Monoclinic Na4TaNb3Se6Te2 from first principles

This crystal was derived from Na2Nb2Se3S (P3m1) by replacing S by Te, then replacing 25% of the Nb by Ta in an ordered pattern.

Structure relaxed by PBEsol in the program VASP. Relaxed separately: the machine-learned potential SevenNet-l3i5.

Computing times, on virtual CPUs of a shared Intel Xeon server
Method | k-points | One run
PBEsol (VASP) | 6×6×6 | 3 min on 12 CPUs
SevenNet-l3i5 | n/a | 1 s on 1 CPU
One run is the wall time to compute the 16-atom cell from scratch, at fixed geometry with those k-points, plus any analysis of its bands, orbitals and charges, which differs between methods.

Spin-orbit coupling is left out of the properties listed below, though the crystal holds Te.

The crystal is monoclinic, Cm (No. 8), with a = 31.178 Å, b = 3.567 Å, c = 6.177 Å, β = 101.4°. Its sites are Na 2a (0.9891, 0, 0.989), 2a (0.4890, 0, 0.489), 2a (0.2474, 0, 0.248), 2a (0.7472, 0, 0.748); Te 2a (0.5674, 0, 0.234), 2a (0.0671, 0, 0.734); Se 2a (0.3159, 0, 0.649), 2a (0.8159, 0, 0.149), 2a (0.4218, 0, 0.755), 2a (0.9218, 0, 0.255), 2a (0.6798, 0, 0.346), 2a (0.1800, 0, 0.848); Ta 2a (0.1274, 0, 0.126); Nb 2a (0.6272, 0, 0.629), 2a (0.3689, 0, 0.369), 2a (0.8689, 0, 0.869).

Band gap (eV): PBEsol gives 0.46
Formation energy (eV/atom): PBEsol gives −0.915, SevenNet-l3i5 gives −0.877
Volume per atom (Å³): PBEsol gives 21.04, SevenNet-l3i5 gives 22.15

In PBEsol the gap is nearly direct in this ordered cell; the valence edge is mainly Nb d.